Relaxed structures from a DFT study of interstitial Ti in Y2O3 (Ia-3)

They can include metastable forms and reference structures, such as a clean host or a free molecule. Learned potentials proposed many of the starting structures, and made any amorphous part.

A periodic cell (O48TiY32, charge +4), relaxed in r2SCAN:
81
Lattice="0 0 -10.6087 0 10.6087 0 10.6087 0 0" pbc="T T T"
O 3.836 1.386 -9.581
O 6.772 3.921 -9.588
O 1.474 6.724 -9.554
O 9.145 9.247 -9.433
O 0.998 3.859 -9.251
O 6.696 1.107 -9.178
O 9.176 6.254 -9.154
O 6.317 6.797 -9.227
O 4.27 9.123 -9.237
O 9.939 1.224 -9.085
O 3.89 4.262 -9.132
O 1.318 9.661 -8.993
Y 5.274 2.714 -8.319
Y 10.547 7.675 -8.319
Ti 0.165 0.004 -7.955
Y 3.234 0.001 -7.958
Y 2.332 5.306 -7.957
Y 7.534 5.304 -7.957
Y 8.005 10.607 -7.959
Y 10.547 2.938 -7.598
Y 5.274 7.893 -7.595
O 1.321 0.951 -6.918
O 9.177 4.355 -6.759
O 3.89 6.348 -6.782
O 9.938 9.388 -6.832
O 4.271 1.485 -6.677
O 6.318 3.809 -6.688
O 0.997 6.754 -6.665
O 6.696 9.499 -6.738
O 9.15 1.362 -6.488
O 1.474 3.888 -6.362
O 6.772 6.686 -6.327
O 3.836 9.224 -6.334
Y 2.702 2.349 -5.283
Y 7.916 3.005 -5.306
Y 5.277 5.308 -5.293
Y 2.627 7.632 -5.292
Y 10.605 5.298 -5.231
Y 7.869 8.242 -5.212
Y 5.279 10.594 -5.243
Y 10.507 0.11 -4.999
O 6.807 1.358 -4.287
O 3.792 3.925 -4.268
O 9.107 6.682 -4.258
O 1.436 9.288 -4.251
O 1.087 1.563 -3.928
O 9.541 3.782 -3.93
O 4.239 6.807 -3.925
O 6.338 9.082 -3.91
O 3.936 1.055 -3.808
O 6.673 4.261 -3.826
O 1.374 6.354 -3.802
O 9.177 9.537 -3.781
Y 5.293 2.685 -3.003
Y 0.004 7.905 -2.996
Y 2.362 0 -2.653
Y 7.544 0 -2.652
Y 2.993 5.305 -2.652
Y 8.269 5.304 -2.653
Y 0.004 2.704 -2.309
Y 5.293 7.924 -2.304
O 9.178 1.071 -1.525
O 1.374 4.255 -1.505
O 6.672 6.347 -1.482
O 3.936 9.555 -1.497
O 6.338 1.527 -1.396
O 4.238 3.802 -1.382
O 9.539 6.827 -1.376
O 1.087 9.047 -1.379
O 1.437 1.322 -1.056
O 9.108 3.928 -1.046
O 3.793 6.685 -1.036
O 6.805 9.251 -1.018
Y 10.507 10.498 -0.305
Y 5.278 0.015 -0.063
Y 7.872 2.366 -0.092
Y 10.606 5.314 -0.075
Y 2.626 2.978 -0.013
Y 5.277 5.299 -0.014
Y 7.915 7.603 -0.001
Y 2.702 8.261 -0.025

A periodic cell (O48TiY32, charge +2, atomic moments summing to 1.8 μB), relaxed in r2SCAN:
81
Lattice="0 0 -10.6087 0 10.6087 0 10.6087 0 0" pbc="T T T"
Y 0.036 5.291 -10.595
O 3.82 1.384 -9.587
O 6.775 3.928 -9.619
O 1.532 6.677 -9.559
O 8.976 9.202 -9.426
O 4.23 9.105 -9.257
O 9.561 1.518 -9.238
O 1.063 3.804 -9.222
O 6.501 6.939 -9.214
O 1.38 9.608 -9.157
O 6.674 1.078 -9.119
O 3.941 4.291 -9.137
O 9.214 6.489 -8.975
Y 5.275 2.657 -8.325
Y 0.184 7.975 -8.283
Y 2.998 0.023 -7.983
Y 7.647 5.124 -7.986
Ti 7.964 7.951 -7.963
Y 8.285 0.17 -7.938
Y 2.325 5.269 -7.944
Y 0.049 2.635 -7.603
Y 5.137 7.927 -7.644
O 6.715 9.415 -6.95
O 1.383 1.001 -6.79
O 9.259 4.214 -6.809
O 3.943 6.293 -6.77
O 4.261 1.488 -6.706
O 6.371 3.775 -6.689
O 1.092 6.796 -6.671
O 9.429 8.963 -6.712
O 6.953 6.701 -6.499
O 3.789 9.224 -6.367
O 9.159 1.366 -6.306
O 1.504 3.908 -6.34
Y 5.287 0.001 -5.332
Y 2.658 2.289 -5.304
Y 7.986 2.983 -5.281
Y 0.013 5.295 -5.308
Y 5.335 5.272 -5.303
Y 2.672 7.589 -5.271
Y 0.017 10.582 -5.286
Y 7.943 8.269 -5.134
O 6.791 1.367 -4.305
O 3.845 3.919 -4.289
O 1.502 9.208 -4.259
O 9.122 6.657 -4.226
O 1.032 1.462 -3.933
O 9.59 3.804 -3.921
O 4.307 6.776 -3.939
O 6.309 9.143 -3.941
O 3.935 1.016 -3.842
O 6.71 4.246 -3.817
O 1.4 6.326 -3.817
O 9.241 9.546 -3.787
Y 5.307 2.643 -3.017
Y 0.04 7.931 -2.994
Y 2.304 0.001 -2.655
Y 7.605 0.033 -2.671
Y 3.021 5.291 -2.662
Y 8.327 5.258 -2.647
Y 0.017 2.649 -2.301
Y 5.283 7.969 -2.323
O 9.223 1.046 -1.501
O 1.389 4.276 -1.476
O 6.692 6.355 -1.53
O 3.923 9.574 -1.501
O 6.342 1.488 -1.398
O 4.292 3.829 -1.386
O 9.622 6.757 -1.377
O 1.017 9.124 -1.379
O 3.821 6.692 -1.058
O 6.81 9.243 -1.093
O 1.478 1.372 -1.028
O 9.142 3.925 -1.013
Y 7.989 7.632 -0.183
Y 10.596 0.019 -0.015
Y 7.946 2.31 -0.037
Y 2.667 3.004 -0.015
Y 5.307 5.319 -0.032
Y 2.651 8.31 -0.047
Y 5.311 10.606 -0.011

A periodic cell (O48TiY32, atomic moments summing to 1.7 μB), relaxed in r2SCAN:
81
Lattice="0 0 -10.6087 0 10.6087 0 10.6087 0 0" pbc="T T T"
Y 5.312 5.327 -10.606
Y 10.604 5.315 -10.575
Y 5.314 10.599 -10.596
Y 10.58 10.607 -10.591
O 3.811 1.388 -9.577
O 6.763 3.904 -9.606
O 1.536 6.67 -9.562
O 9.079 9.214 -9.469
O 9.562 1.529 -9.24
O 1.048 3.812 -9.219
O 6.446 6.817 -9.217
O 4.219 9.124 -9.25
O 6.662 1.079 -9.119
O 3.928 4.277 -9.124
O 9.212 6.455 -9.084
O 1.387 9.606 -9.139
Y 5.28 2.659 -8.312
Y 0.114 7.96 -8.278
Y 2.986 0.022 -7.97
Y 7.637 5.187 -7.978
Ti 7.956 7.955 -7.956
Y 8.275 0.116 -7.933
Y 2.318 5.28 -7.942
Y 0.023 2.644 -7.601
Y 5.189 7.95 -7.633
O 1.376 1.026 -6.788
O 9.25 4.223 -6.793
O 3.917 6.305 -6.772
O 6.7 9.456 -6.828
O 4.256 1.49 -6.693
O 6.35 3.773 -6.672
O 1.085 6.786 -6.662
O 9.466 9.094 -6.695
O 6.833 6.697 -6.443
O 9.149 1.399 -6.306
O 1.492 3.914 -6.334
O 3.767 9.24 -6.349
Y 2.654 2.294 -5.297
Y 7.97 2.988 -5.281
Y 5.332 5.303 -5.32
Y 10.599 5.312 -5.316
Y 2.663 7.601 -5.28
Y 5.308 10.596 -5.337
Y 10.6 10.584 -5.307
Y 7.947 8.28 -5.181
O 6.788 1.378 -4.275
O 3.824 3.925 -4.273
O 1.492 9.217 -4.252
O 9.117 6.665 -4.218
O 1.036 1.48 -3.923
O 9.577 3.813 -3.917
O 4.283 6.787 -3.929
O 6.315 9.137 -3.915
O 3.927 1.034 -3.821
O 6.694 4.261 -3.81
O 1.388 6.334 -3.812
O 9.237 9.552 -3.778
Y 5.299 2.653 -3.008
Y 0.029 7.939 -2.987
Y 2.297 0.003 -2.652
Y 7.599 0.029 -2.663
Y 3.007 5.299 -2.651
Y 8.313 5.272 -2.64
Y 0.004 2.649 -2.296
Y 5.275 7.971 -2.315
O 9.219 1.041 -1.493
O 1.376 4.268 -1.483
O 6.676 6.359 -1.525
O 3.916 9.576 -1.49
O 6.335 1.489 -1.387
O 4.268 3.822 -1.38
O 9.597 6.773 -1.388
O 1.021 9.123 -1.374
O 3.811 6.694 -1.051
O 6.795 9.246 -1.085
O 1.479 1.377 -1.03
O 9.124 3.924 -1.028
Y 7.965 7.631 -0.122
Y 7.942 2.315 -0.022
Y 2.65 3.008 -0.006
Y 2.641 8.31 -0.022

A periodic cell (O48TiY32, charge -2, atomic moments summing to 1.6 μB), relaxed in r2SCAN:
81
Lattice="0 0 -10.6087 0 10.6087 0 10.6087 0 0" pbc="T T T"
Y 5.355 5.35 -10.586
Y 10.603 5.284 -10.576
Y 2.627 8.3 -10.604
Y 5.291 10.603 -10.589
O 6.793 3.92 -9.595
O 3.801 1.397 -9.55
O 1.522 6.647 -9.549
O 9.057 9.207 -9.438
O 9.56 1.52 -9.265
O 1.078 3.788 -9.221
O 9.194 6.434 -9.211
O 6.417 6.84 -9.214
O 4.197 9.132 -9.231
O 6.649 1.091 -9.12
O 3.946 4.282 -9.122
O 1.359 9.585 -9.126
Y 5.303 2.678 -8.296
Y 0.049 7.9 -8.239
Y 2.968 0.013 -7.965
Ti 7.938 7.963 -7.978
Y 8.281 0.123 -7.944
Y 2.332 5.279 -7.933
Y 7.676 5.261 -7.919
Y 0.024 2.633 -7.618
Y 5.171 7.948 -7.613
O 1.397 1.051 -6.796
O 9.245 4.151 -6.815
O 3.912 6.291 -6.755
O 6.692 9.466 -6.826
O 4.266 1.494 -6.684
O 1.163 6.811 -6.67
O 9.508 9.193 -6.734
O 6.345 3.785 -6.648
O 6.719 6.714 -6.419
O 9.158 1.405 -6.314
O 1.482 3.931 -6.347
O 3.767 9.247 -6.332
Y 10.506 5.418 -5.389
Y 2.656 2.321 -5.3
Y 7.974 2.966 -5.279
Y 5.331 5.313 -5.3
Y 8.008 8.246 -5.259
Y 0.003 10.596 -5.335
Y 5.346 10.584 -5.319
Y 2.647 7.607 -5.25
O 6.811 1.353 -4.254
O 3.822 3.922 -4.257
O 1.489 9.239 -4.247
O 9.078 6.687 -4.139
O 1.055 1.497 -3.937
O 9.566 3.826 -3.934
O 4.262 6.777 -3.907
O 6.329 9.094 -3.909
O 9.244 9.61 -3.905
O 3.939 1.037 -3.822
O 6.688 4.24 -3.799
O 1.362 6.358 -3.805
Y 5.317 2.63 -2.994
Y 10.553 8.008 -2.933
Y 2.31 0.007 -2.652
Y 2.98 5.3 -2.652
Y 8.324 5.261 -2.63
Y 7.657 10.529 -2.606
Y 0.013 2.657 -2.32
Y 5.275 7.967 -2.3
O 9.218 1.108 -1.526
O 1.393 4.245 -1.478
O 6.692 6.358 -1.529
O 3.904 9.577 -1.482
O 6.341 1.47 -1.375
O 4.284 3.819 -1.374
O 9.677 6.653 -1.408
O 1.105 9.111 -1.382
O 1.479 1.368 -1.048
O 9.134 3.903 -1.024
O 3.806 6.683 -1.035
O 6.675 9.233 -1.027
Y 8.064 7.692 -0.215
Y 7.946 2.319 -0.019
Y 2.658 2.99 -0.012
Y 10.509 10.521 -0.044

A periodic cell (O48TiY32, charge -2, atomic moments summing to 3.3 μB), relaxed in r2SCAN:
81
Lattice="0 0 -10.6087 0 10.6087 0 10.6087 0 0" pbc="T T T"
Y 7.963 2.329 -10.593
Y 0.013 5.263 -10.577
Y 5.342 5.377 -10.603
O 6.793 3.942 -9.564
O 1.526 6.664 -9.553
O 3.608 1.353 -9.466
O 9.079 9.193 -9.468
Ti 1.244 1.308 -9.327
O 1.074 3.643 -9.258
O 1.365 9.674 -9.258
O 9.608 1.478 -9.247
O 3.939 4.261 -9.183
O 6.402 6.827 -9.231
O 4.26 9.101 -9.201
O 6.641 1.073 -9.11
O 9.276 6.331 -9.101
Y 5.263 2.646 -8.294
Y 0.099 8.024 -8.245
Y 8.302 0.016 -7.957
Y 2.307 5.259 -7.966
Y 7.623 5.322 -7.976
Y 3.03 10.403 -7.8
Y 5.345 7.931 -7.608
Y 10.478 2.769 -7.492
O 1.365 1.143 -6.979
O 3.913 6.306 -6.832
O 6.719 9.559 -6.815
O 4.28 1.435 -6.687
O 6.303 3.792 -6.686
O 9.146 4.351 -6.691
O 0.988 6.675 -6.697
O 9.531 9.109 -6.705
O 9.1 1.396 -6.33
O 1.456 3.93 -6.319
O 6.797 6.672 -6.347
O 3.999 9.147 -6.227
Y 2.57 7.668 -5.374
Y 0.1 10.535 -5.398
Y 5.381 0 -5.29
Y 2.667 2.305 -5.337
Y 7.906 2.997 -5.252
Y 5.298 5.308 -5.293
Y 7.976 8.307 -5.313
Y 10.603 5.328 -5.241
O 3.791 3.914 -4.295
O 6.808 1.373 -4.215
O 9.095 6.7 -4.23
O 1.525 9.261 -4.201
O 1.071 1.512 -3.961
O 4.26 6.812 -3.951
O 3.93 0.992 -3.926
O 9.543 3.807 -3.901
O 6.398 9.099 -3.907
O 9.256 9.622 -3.942
O 6.666 4.266 -3.8
O 1.371 6.386 -3.815
Y 10.552 8.029 -2.96
Y 5.242 2.578 -2.949
Y 3.016 5.364 -2.7
Y 2.37 0.093 -2.594
Y 8.302 5.299 -2.636
Y 7.662 10.532 -2.596
Y 0.008 2.659 -2.312
Y 5.306 7.972 -2.311
O 9.177 1.149 -1.564
O 4.412 4.003 -1.458
O 1.427 4.274 -1.527
O 6.72 6.39 -1.5
O 3.917 9.531 -1.502
O 6.396 1.508 -1.357
O 9.643 6.686 -1.373
O 1.145 9.068 -1.429
O 3.823 6.713 -1.051
O 1.348 1.373 -0.953
O 9.128 3.924 -1.025
O 6.677 9.252 -0.977
Y 10.354 10.357 -0.271
Y 2.826 3.022 -0.219
Y 5.197 0.088 -0.054
Y 8.032 7.661 -0.066
Y 2.664 8.308 -0.003

A periodic cell (O48TiY32, charge -4, atomic moments summing to 0.3 μB), relaxed in r2SCAN:
81
Lattice="0 0 -10.6087 0 10.6087 0 10.6087 0 0" pbc="T T T"
Y 8.008 2.393 -10.566
Y 5.289 5.344 -10.586
Y 10.496 5.247 -10.492
Y 5.385 10.518 -10.492
O 6.646 3.888 -9.647
O 3.795 1.352 -9.535
O 1.527 6.669 -9.542
O 9.216 9.169 -9.413
O 9.582 1.385 -9.277
O 1.404 9.638 -9.292
O 1.115 3.776 -9.215
O 6.437 6.709 -9.193
O 4.134 9.079 -9.22
O 6.669 1.173 -9.06
O 3.901 4.267 -9.121
O 9.227 6.506 -9.012
Y 5.238 2.663 -8.296
Y 0.243 8.059 -8.228
Y 7.687 5.076 -8.071
Y 8.229 0.041 -8.014
Ti 7.969 7.937 -7.965
Y 2.329 5.281 -7.934
Y 2.894 10.558 -7.913
Y 10.519 2.691 -7.68
Y 5.262 8.011 -7.68
O 1.354 1.139 -6.846
O 3.943 6.347 -6.796
O 4.226 1.499 -6.675
O 6.366 3.784 -6.677
O 9.233 4.259 -6.686
O 1.054 6.689 -6.671
O 9.404 8.982 -6.697
O 6.725 9.476 -6.686
O 6.915 6.688 -6.518
O 9.107 1.368 -6.362
O 1.484 3.92 -6.341
O 3.892 9.259 -6.307
Y 2.59 7.669 -5.359
Y 0.038 10.501 -5.442
Y 5.341 0.041 -5.307
Y 2.637 2.327 -5.31
Y 7.973 2.972 -5.276
Y 0.007 5.308 -5.274
Y 5.418 5.424 -5.255
Y 7.848 8.23 -5.078
O 3.831 3.947 -4.261
O 6.818 1.389 -4.237
O 9.206 6.692 -4.237
O 1.491 9.238 -4.211
O 1.043 1.484 -3.965
O 4.162 6.827 -3.953
O 9.566 3.817 -3.917
O 6.271 9.255 -3.869
O 9.227 9.611 -3.901
O 3.936 1.069 -3.814
O 6.691 4.189 -3.787
O 1.372 6.358 -3.793
Y 5.321 2.636 -2.96
Y 10.551 8.014 -2.933
Y 2.337 0.008 -2.656
Y 2.973 5.308 -2.668
Y 8.26 5.363 -2.686
Y 7.66 10.593 -2.582
Y 5.332 7.907 -2.383
Y 0.007 2.676 -2.328
O 9.226 1.166 -1.529
O 1.367 4.261 -1.458
O 3.942 9.562 -1.491
O 4.249 3.809 -1.375
O 6.68 6.327 -1.423
O 9.622 6.698 -1.363
O 1.128 9.102 -1.427
O 6.361 1.477 -1.332
O 1.483 1.371 -1.082
O 9.087 3.946 -1.114
O 3.808 6.673 -1.083
O 6.705 9.216 -1.118
Y 7.99 7.752 -0.13
Y 2.658 8.296 -0.059
Y 10.507 10.509 -0.119
Y 2.651 2.962 -0.006

A periodic cell (O48TiY32, charge -4, atomic moments summing to 3.1 μB), relaxed in r2SCAN:
81
Lattice="0 0 -10.6087 0 10.6087 0 10.6087 0 0" pbc="T T T"
Y 8.008 2.392 -10.56
Y 5.289 5.348 -10.581
Y 10.503 5.247 -10.5
Y 5.384 10.519 -10.494
O 6.644 3.891 -9.652
O 3.795 1.353 -9.536
O 1.53 6.667 -9.544
O 9.211 9.165 -9.414
O 9.588 1.378 -9.277
O 1.403 9.637 -9.291
O 1.111 3.776 -9.217
O 6.437 6.712 -9.185
O 4.135 9.079 -9.22
O 6.669 1.172 -9.06
O 3.9 4.266 -9.12
O 9.229 6.497 -9.017
Y 5.24 2.665 -8.298
Y 0.241 8.055 -8.227
Y 7.697 5.075 -8.074
Y 8.231 0.042 -8.011
Ti 7.965 7.936 -7.966
Y 2.327 5.279 -7.934
Y 2.894 10.559 -7.915
Y 10.516 2.69 -7.681
Y 5.259 8.011 -7.675
O 1.351 1.135 -6.845
O 3.941 6.345 -6.798
O 4.224 1.501 -6.677
O 6.365 3.788 -6.679
O 9.237 4.265 -6.683
O 1.054 6.688 -6.67
O 9.408 8.988 -6.697
O 6.726 9.474 -6.686
O 6.905 6.689 -6.503
O 9.104 1.371 -6.36
O 1.484 3.918 -6.344
O 3.891 9.262 -6.306
Y 2.591 7.67 -5.359
Y 0.033 10.502 -5.44
Y 5.344 0.045 -5.309
Y 2.636 2.325 -5.311
Y 7.973 2.977 -5.277
Y 0.012 5.304 -5.27
Y 5.409 5.417 -5.259
Y 7.84 8.221 -5.075
O 3.829 3.947 -4.264
O 6.819 1.393 -4.238
O 9.209 6.689 -4.242
O 1.491 9.238 -4.21
O 1.042 1.484 -3.965
O 4.17 6.827 -3.954
O 9.565 3.816 -3.913
O 6.262 9.26 -3.87
O 9.222 9.609 -3.902
O 3.935 1.071 -3.816
O 6.69 4.194 -3.787
O 1.376 6.361 -3.792
Y 5.321 2.637 -2.96
Y 10.549 8.014 -2.936
Y 2.338 0.008 -2.656
Y 2.975 5.309 -2.668
Y 8.26 5.366 -2.685
Y 7.658 10.592 -2.583
Y 5.338 7.907 -2.381
Y 0.007 2.675 -2.326
O 9.225 1.164 -1.528
O 1.368 4.262 -1.459
O 3.941 9.563 -1.491
O 4.248 3.812 -1.375
O 6.682 6.325 -1.414
O 9.628 6.696 -1.366
O 1.128 9.101 -1.428
O 6.361 1.479 -1.333
O 1.484 1.37 -1.082
O 9.088 3.945 -1.109
O 3.809 6.675 -1.085
O 6.705 9.218 -1.116
Y 7.996 7.752 -0.133
Y 2.66 8.297 -0.059
Y 10.508 10.508 -0.119
Y 2.652 2.962 -0.007

A periodic cell (O48TiY32, charge -3, atomic moments summing to 0.5 μB), relaxed in r2SCAN:
81
Lattice="0 0 -10.6087 0 10.6087 0 10.6087 0 0" pbc="T T T"
Y 5.28 0.003 -10.599
Y 10.6 5.288 -10.568
Y 5.36 5.375 -10.565
Y 2.622 8.302 -10.599
O 3.801 1.4 -9.552
O 6.793 3.923 -9.596
O 1.532 6.639 -9.556
O 9.043 9.218 -9.435
O 9.558 1.532 -9.267
O 1.084 3.783 -9.219
O 9.199 6.42 -9.224
O 6.445 6.87 -9.233
O 4.205 9.14 -9.236
O 6.646 1.086 -9.126
O 3.944 4.27 -9.118
O 1.367 9.594 -9.131
Y 5.307 2.683 -8.296
Y 0.024 7.89 -8.226
Y 2.97 0.011 -7.967
Ti 7.94 7.964 -7.984
Y 8.29 0.126 -7.938
Y 2.334 5.281 -7.931
Y 7.693 5.282 -7.901
Y 0.031 2.634 -7.617
Y 5.176 7.93 -7.616
O 1.405 1.055 -6.797
O 9.249 4.132 -6.81
O 6.69 9.472 -6.849
O 4.269 1.498 -6.687
O 3.902 6.28 -6.735
O 1.178 6.814 -6.665
O 9.51 9.214 -6.738
O 6.349 3.778 -6.643
O 6.695 6.71 -6.417
O 9.166 1.407 -6.309
O 1.483 3.932 -6.347
O 3.757 9.252 -6.327
Y 10.486 5.442 -5.411
Y 2.658 2.322 -5.302
Y 7.979 2.964 -5.274
Y 5.335 5.314 -5.299
Y 8.017 8.235 -5.287
Y 0.004 10.584 -5.343
Y 5.353 10.571 -5.33
Y 2.649 7.604 -5.244
O 6.814 1.348 -4.256
O 3.818 3.919 -4.248
O 1.49 9.239 -4.243
O 9.081 6.679 -4.13
O 1.06 1.502 -3.938
O 9.565 3.824 -3.932
O 4.263 6.773 -3.9
O 6.306 9.099 -3.908
O 9.255 9.631 -3.901
O 3.937 1.038 -3.822
O 6.69 4.228 -3.798
O 1.362 6.362 -3.802
Y 5.318 2.628 -2.994
Y 10.538 8.009 -2.929
Y 2.304 0.005 -2.654
Y 2.978 5.303 -2.647
Y 8.325 5.266 -2.626
Y 7.657 10.51 -2.608
Y 0.009 2.655 -2.32
Y 5.281 7.965 -2.299
O 9.213 1.108 -1.527
O 1.394 4.239 -1.482
O 6.677 6.339 -1.55
O 3.897 9.58 -1.484
O 6.337 1.471 -1.379
O 4.28 3.816 -1.374
O 9.7 6.64 -1.412
O 1.101 9.112 -1.382
O 1.482 1.37 -1.053
O 9.134 3.898 -1.023
O 3.803 6.687 -1.034
O 6.661 9.238 -1.013
Y 8.06 7.682 -0.199
Y 7.941 2.321 -0.021
Y 2.659 2.993 -0.012
Y 10.496 10.51 -0.036

A periodic cell (O48TiY32, charge -1, atomic moments summing to 0.7 μB), relaxed in r2SCAN:
81
Lattice="0 0 -10.6087 0 10.6087 0 10.6087 0 0" pbc="T T T"
Y 5.32 5.346 -10.593
Y 10.597 5.322 -10.567
Y 5.323 10.589 -10.588
Y 10.564 10.591 -10.592
O 3.811 1.388 -9.578
O 6.763 3.909 -9.61
O 1.541 6.667 -9.567
O 9.093 9.217 -9.459
O 4.214 9.123 -9.252
O 9.564 1.537 -9.245
O 1.053 3.807 -9.215
O 6.449 6.817 -9.219
O 6.659 1.088 -9.123
O 3.924 4.273 -9.119
O 9.218 6.448 -9.094
O 1.392 9.61 -9.148
Y 5.283 2.663 -8.313
Y 0.1 7.965 -8.272
Y 2.988 0.017 -7.972
Y 7.64 5.204 -7.969
Ti 7.956 7.955 -7.956
Y 8.272 0.098 -7.943
Y 2.316 5.285 -7.94
Y 0.02 2.639 -7.599
Y 5.202 7.945 -7.64
O 1.38 1.03 -6.792
O 9.253 4.213 -6.789
O 3.911 6.3 -6.764
O 6.694 9.462 -6.819
O 4.251 1.495 -6.697
O 6.348 3.765 -6.667
O 1.09 6.788 -6.66
O 9.463 9.094 -6.693
O 6.819 6.694 -6.453
O 9.149 1.393 -6.302
O 1.493 3.914 -6.334
O 3.762 9.244 -6.344
Y 2.653 2.293 -5.296
Y 7.972 2.986 -5.285
Y 5.349 5.319 -5.319
Y 10.589 5.322 -5.324
Y 2.664 7.599 -5.282
Y 5.315 10.589 -5.345
Y 10.592 10.565 -5.319
Y 7.946 8.271 -5.205
O 6.79 1.378 -4.275
O 3.821 3.923 -4.269
O 1.495 9.215 -4.251
O 9.125 6.659 -4.213
O 1.035 1.482 -3.924
O 9.578 3.811 -3.917
O 4.274 6.791 -3.924
O 6.302 9.147 -3.911
O 3.925 1.036 -3.819
O 6.698 4.251 -3.808
O 1.388 6.332 -3.811
O 9.245 9.564 -3.764
Y 5.299 2.653 -3.009
Y 0.019 7.939 -2.986
Y 2.293 0.004 -2.653
Y 7.599 0.02 -2.665
Y 3.011 5.298 -2.65
Y 8.313 5.282 -2.638
Y 0.004 2.649 -2.294
Y 5.285 7.971 -2.316
O 9.214 1.051 -1.494
O 1.378 4.266 -1.484
O 6.667 6.346 -1.54
O 3.915 9.578 -1.491
O 6.334 1.491 -1.387
O 4.269 3.82 -1.38
O 9.61 6.763 -1.392
O 1.03 9.12 -1.379
O 3.808 6.696 -1.052
O 6.787 9.252 -1.09
O 1.482 1.379 -1.034
O 9.122 3.924 -1.028
Y 7.966 7.64 -0.098
Y 7.939 2.317 -0.018
Y 2.651 3.009 -0.008
Y 2.64 8.312 -0.021

A periodic cell (O48TiY32, charge +1, atomic moments summing to 2.6 μB), relaxed in r2SCAN:
81
Lattice="0 0 -10.6087 0 10.6087 0 10.6087 0 0" pbc="T T T"
Y 0.017 5.303 -10.597
O 3.822 1.382 -9.583
O 6.785 3.911 -9.607
O 1.531 6.673 -9.564
O 9.082 9.205 -9.468
O 4.234 9.109 -9.254
O 9.565 1.515 -9.241
O 1.056 3.805 -9.228
O 6.46 6.835 -9.218
O 6.676 1.071 -9.122
O 3.939 4.278 -9.131
O 9.22 6.446 -9.08
O 1.397 9.596 -9.146
Y 5.286 2.654 -8.321
Y 0.146 7.963 -8.29
Y 3 0.02 -7.977
Y 7.639 5.163 -7.976
Y 2.323 5.272 -7.95
Ti 7.965 7.951 -7.963
Y 8.292 0.129 -7.95
Y 0.038 2.639 -7.606
Y 5.176 7.939 -7.636
O 1.385 1.014 -6.795
O 9.256 4.22 -6.805
O 3.926 6.305 -6.781
O 6.711 9.455 -6.846
O 4.268 1.487 -6.699
O 6.366 3.777 -6.686
O 1.089 6.792 -6.674
O 9.472 9.067 -6.709
O 6.849 6.696 -6.459
O 3.791 9.229 -6.362
O 9.148 1.382 -6.319
O 1.502 3.91 -6.344
Y 2.661 2.291 -5.304
Y 7.98 2.985 -5.285
Y 0.005 5.303 -5.317
Y 5.333 5.292 -5.315
Y 2.67 7.593 -5.281
Y 0.005 10.585 -5.305
Y 5.306 10.598 -5.329
Y 7.954 8.276 -5.175
O 6.796 1.369 -4.293
O 3.837 3.92 -4.283
O 1.501 9.215 -4.266
O 9.126 6.66 -4.232
O 1.038 1.471 -3.933
O 9.586 3.806 -3.923
O 4.294 6.781 -3.936
O 6.321 9.132 -3.924
O 3.935 1.023 -3.833
O 6.703 4.253 -3.819
O 1.398 6.33 -3.819
O 9.244 9.55 -3.789
Y 5.308 2.646 -3.015
Y 0.036 7.936 -2.996
Y 2.306 0 -2.658
Y 7.609 0.023 -2.668
Y 3.018 5.292 -2.659
Y 8.324 5.269 -2.651
Y 0.016 2.647 -2.304
Y 5.287 7.964 -2.321
O 9.23 1.039 -1.499
O 1.388 4.269 -1.485
O 6.688 6.351 -1.528
O 3.926 9.57 -1.499
O 6.346 1.486 -1.396
O 4.285 3.821 -1.386
O 9.61 6.768 -1.394
O 1.029 9.119 -1.382
O 3.822 6.686 -1.052
O 6.806 9.241 -1.087
O 1.486 1.372 -1.035
O 9.136 3.923 -1.025
Y 7.978 7.625 -0.143
Y 10.599 0 -0.002
Y 7.952 2.308 -0.034
Y 2.664 3.002 -0.014
Y 5.319 5.316 -0.013
Y 2.654 8.307 -0.036
Y 5.319 10.598 -0.002

A periodic cell (O48TiY32, charge +3, atomic moments summing to 0.9 μB), relaxed in r2SCAN:
81
Lattice="0 0 -10.6087 0 10.6087 0 10.6087 0 0" pbc="T T T"
Y 0.053 5.281 -10.603
O 3.826 1.393 -9.589
O 6.789 3.969 -9.616
O 1.546 6.666 -9.556
O 8.928 9.174 -9.403
O 4.206 9.113 -9.26
O 9.551 1.508 -9.24
O 1.065 3.792 -9.222
O 3.95 4.303 -9.15
O 6.593 7.127 -9.166
O 1.37 9.616 -9.155
O 6.664 1.102 -9.121
O 9.22 6.535 -8.931
Y 5.271 2.676 -8.319
Y 0.251 7.953 -8.283
Y 2.991 0.048 -7.991
Y 8.25 0.185 -7.963
Y 7.682 5.109 -7.963
Ti 7.964 7.951 -7.963
Y 2.333 5.245 -7.936
Y 0.052 2.616 -7.608
Y 5.073 7.949 -7.643
O 6.711 9.369 -6.994
O 1.375 0.99 -6.777
O 9.268 4.189 -6.806
O 3.954 6.286 -6.772
O 9.338 8.774 -6.76
O 4.258 1.5 -6.705
O 6.381 3.785 -6.686
O 1.118 6.788 -6.667
O 7.002 6.727 -6.522
O 3.776 9.236 -6.371
O 9.143 1.323 -6.31
O 1.497 3.899 -6.338
Y 5.269 0.012 -5.323
Y 2.658 2.297 -5.303
Y 7.985 2.97 -5.278
Y 0.017 5.287 -5.304
Y 5.329 5.259 -5.297
Y 2.676 7.586 -5.255
Y 0.027 10.603 -5.255
Y 7.913 8.235 -5.064
O 6.777 1.369 -4.311
O 3.847 3.923 -4.289
O 1.502 9.21 -4.261
O 9.115 6.642 -4.204
O 1.026 1.454 -3.933
O 9.59 3.793 -3.922
O 4.317 6.772 -3.937
O 6.287 9.153 -3.935
O 3.93 1.017 -3.844
O 6.708 4.242 -3.814
O 1.4 6.324 -3.82
O 9.233 9.537 -3.805
Y 5.303 2.641 -3.016
Y 0.05 7.925 -3.001
Y 7.602 0.054 -2.677
Y 3.014 5.294 -2.668
Y 2.31 10.607 -2.651
Y 8.33 5.237 -2.64
Y 0.021 2.651 -2.302
Y 5.273 7.975 -2.316
O 9.224 1.05 -1.504
O 1.393 4.276 -1.473
O 6.7 6.363 -1.513
O 3.923 9.577 -1.498
O 6.342 1.499 -1.396
O 4.297 3.838 -1.385
O 9.644 6.747 -1.382
O 1.006 9.128 -1.381
O 3.821 6.69 -1.057
O 6.817 9.259 -1.114
O 1.477 1.369 -1.029
O 9.155 3.923 -1.006
Y 8.018 7.666 -0.253
Y 5.297 5.298 -0.064
Y 2.648 8.314 -0.063
Y 5.307 0.006 -0.014
Y 10.603 0.032 -0.021
Y 7.946 2.322 -0.04
Y 2.666 2.996 -0.015
